Relaxed structures: MgSn2O5

A uniaxial stress strained MgSn2O5 along [010]. Positive strain is tensile. Indices refer to the conventional cell of the ordered crystal (Cmcm). The atoms and the rest of the lattice relaxed, so that the only stress is the imposed one.

MgSn2O5 (Cmcm), -1% uniaxial strain along [010], relaxed in PBEsol (GPAW):
{"group": "Cmcm", "cell": {"a": 3.963, "b": 10.25, "c": 10.23}, "sites": [["Mg", "4c", 0, 0.189, 0.75], ["O", "4c", 0, 0.2263, 0.25], ["O", "8f", 0, 0.0518, 0.6153], ["O", "8f", 0, 0.3055, 0.5645], ["Sn", "8f", 0, 0.136, 0.0664]]}

MgSn2O5 (Cmcm), +1% uniaxial strain along [010], relaxed in PBEsol (GPAW):
{"group": "Cmcm", "cell": {"a": 3.929, "b": 10.457, "c": 10.199}, "sites": [["Mg", "4c", 0, 0.1883, 0.75], ["O", "4c", 0, 0.2241, 0.25], ["O", "8f", 0, 0.0512, 0.6154], ["O", "8f", 0, 0.3039, 0.5647], ["Sn", "8f", 0, 0.1345, 0.0663]]}

MgSn2O5 (Cmcm), +2% uniaxial strain along [010], relaxed in PBEsol (GPAW):
{"group": "Cmcm", "cell": {"a": 3.913, "b": 10.561, "c": 10.185}, "sites": [["Mg", "4c", 0, 0.188, 0.75], ["O", "4c", 0, 0.2231, 0.25], ["O", "8f", 0, 0.0509, 0.6155], ["O", "8f", 0, 0.3034, 0.5647], ["Sn", "8f", 0, 0.1337, 0.0662]]}

MgSn2O5 (Cmcm), +2% uniaxial strain along [010], other dimensions held, relaxed in PBEsol (GPAW):
{"group": "Cmcm", "cell": {"a": 3.946, "b": 10.561, "c": 10.215}, "sites": [["Mg", "4c", 0, 0.1879, 0.75], ["O", "4c", 0, 0.223, 0.25], ["O", "8f", 0, 0.0508, 0.6152], ["O", "8f", 0, 0.3034, 0.5645], ["Sn", "8f", 0, 0.1342, 0.066]]}
